Orthorhombic Li3AuNi2O4 from first principles

The starting structure is that of Li5AuO4 (Fddd), with the Li on one of its sites replaced by Ni.

VASP relaxed the atoms and the lattice in PBE+U, with PBE PAW potentials (Li_sv, O, Ni_pv, Au), a 520 eV cutoff, Gaussian smearing of 0.05 eV, U = 6.2 eV on Ni d and 5×5×5 k-points along the computed cell's own vectors. r2SCAN was run once at that geometry, with no U, from the same starting spins. The spins are collinear and spin–orbit coupling is left out, so no moment has an orbital part. An atom's moment is the part within a sphere round it, so the atoms' moments needn't add up to the cell's. In a test, such moments on V to Ni lay typically 0.2 to 0.4 μB from measured ordered moments. In a test, a search of spin orders like the one below ended with antiparallel spins for three in four known antiferromagnets, and with parallel ones for seven in eight ferromagnets.

Computing times, on virtual CPUs of a shared server
Method | k-points | Work | Runs | Total CPU time
PBE+U (VASP) | 5×5×5 | 1 cell of 20 atoms, relaxed | 7 | 4.5 h
r2SCAN (VASP) | 5×5×5 | 1 cell of 20 atoms, fixed geometry | 1 | 51 min
A total includes any relaxation, mostly from another method's geometry, and further runs for band edges, spin states, other properties or references, whose cells and meshes can differ.

A machine-learned potential finds that the relaxed structure, once disturbed, distorts and gains about 145 meV per atom or more. In a metal, r2SCAN tends to overstate moments. The PBE+U formation energy is against the pure elements, each relaxed by the same method but with no U on Ni. It includes the fitted corrections of Wang et al. (2021) that the Materials Project uses: −0.687 eV for each O and −2.541 eV for each Ni. In a test on known compounds, such values lay typically 0.05 eV per atom from measured enthalpies, and over 0.18 in one case of ten. It doesn't show whether the crystal is stable against other compounds.

Property | Method and value
Net spin moment of the 20-atom cell | PBE+U gives 0.00 μB, r2SCAN gives 0.00 μB
Formation energy | PBE+U gives −1.242 eV/atom
Volume | PBE+U gives 11.68 Å³ per atom

In PBE+U the state given has antiparallel spins that cancel, and no gap or one of under 0.1 eV. Its spins started with sizes of 3 μB on Ni. The crystal was first relaxed from a start with parallel spins, and two other patterns of signs were then tried at that geometry. The lower lay 36 meV per atom of Ni below the first state, so it was relaxed in its turn and is the one given. The first had parallel spins, with a net moment of 7.65 μB for this cell. An order that wasn't tried may lie lower. The relaxation kept the symmetry of the atoms and their starting spins. Any distortions of under 0.02 Å were then averaged out.

The crystal is orthorhombic (Fddd). Its 20-atom cell in JSON:
{"lattice_angstrom": [[3.2567, 3.766, 0.0], [-3.2567, 3.766, 0.0], [3.2567, 0.0, 9.5266]], "species": ["Li", "Li", "Li", "Li", "Li", "Li", "O", "O", "O", "O", "O", "O", "O", "O", "Ni", "Ni", "Ni", "Ni", "Au", "Au"], "fractional": [[0.25, 0.25, 0.5], [0.3569, 0.6431, 0.2862], [0.6431, 0.3569, 0.7138], [0.6069, 0.8931, 0.7862], [0.8931, 0.6069, 0.2138], [0.0, 0.0, 0.0], [0.8505, 0.1385, 0.8391], [0.1385, 0.8505, 0.1609], [0.1115, 0.3995, 0.3391], [0.3995, 0.1115, 0.6609], [0.9396, 0.5495, 0.6609], [0.5495, 0.9396, 0.3391], [0.3104, 0.7005, 0.8391], [0.7005, 0.3104, 0.1609], [0.0954, 0.4046, 0.8092], [0.4046, 0.0954, 0.1908], [0.1546, 0.8454, 0.6908], [0.8454, 0.1546, 0.3092], [0.5, 0.5, 0.0], [0.75, 0.75, 0.5]]}

Spin moments in μB, in the same order of atoms:
PBE+U: 0.00 0.00 0.00 0.00 0.00 0.00 −0.03 0.03 −0.03 0.03 0.03 −0.03 −0.03 0.03 1.68 −1.68 −1.68 1.68 0.00 0.00
r2SCAN: 0.00 0.00 0.00 0.00 0.00 0.00 −0.05 0.05 −0.05 0.05 0.05 −0.05 −0.05 0.05 1.40 −1.40 −1.40 1.40 0.00 0.00